Trigonal InGa3Ge4O14 from first principles

InGa3Ge4O14 was built from In2Ge2O7 (Fd-3m) by replacing 75% of the In by Ga in an ordered pattern.

Method
We optimised the atoms and lattice with plane-wave HSE06, keeping the symmetry. For comparison we relaxed it with r2SCAN and the machine-learned potential MACE-MPA-0.

Computing times, on virtual CPUs of a shared AMD EPYC server
Method | k-points | One run
HSE06 | 3×3×3 | 63 s on 2 CPUs
r2SCAN | 4×4×4 | 44 s on 1 CPU
r2SCAN+D3(BJ) | 4×4×4 | 30 s on 1 CPU
MACE-MPA-0 | n/a | under 1 s on 1 CPU
One run is the wall time to compute the 22-atom cell from scratch, at fixed geometry with those k-points, plus any analysis of its bands, orbitals and charges, which differs between methods. Semilocal runs correct the energies, forces and stresses of HSE06 for a coarse k-mesh, and a single run's time leaves them out.

A machine-learned potential finds that this structure, once disturbed, distorts and gains at least 32 meV per atom.

Structure
data_InGa3Ge4O14
_symmetry_space_group_name_H-M 'R-3m'
_symmetry_Int_Tables_number 166
_cell_length_a 6.741
_cell_length_b 6.741
_cell_length_c 16.315
_cell_angle_alpha 90
_cell_angle_beta 90
_cell_angle_gamma 120
loop_
_atom_site_label
_atom_site_fract_x
_atom_site_fract_y
_atom_site_fract_z
O1 0 0 0.3652
O2 0.273 0.1365 0.0564
O3 0.1387 0.2774 0.1984
Ge1 0 0 0
Ge2 0 0.5 0.5
In1 0 0 0.5
Ga1 0 0.5 0

In has 8 O at 2.20 to 2.33 Å; Ga has 8 O at 2.01 to 2.33 Å; Ge has 6 O at 1.83 to 1.88 Å.

Properties
Property | HSE06 | r2SCAN | MACE-MPA-0
Band gap (eV) | 2.83 | 1.74 | n/a
Formation energy (eV/atom) | −1.594 | −1.738 | −1.703
Volume per atom (Å³) | 9.73 | 9.79 | 10.20
Bulk modulus (GPa) | n/a | n/a | 177
Harmonic-mean electron mass (m_e) | n/a | 0.225 | n/a

PBEsol in a DFT program disagrees on the band gap, giving 1.03 eV.

Stability
At 0 K, HSE06 finds it unstable, with imaginary vibration at the zone centre (down to 152i cm⁻¹).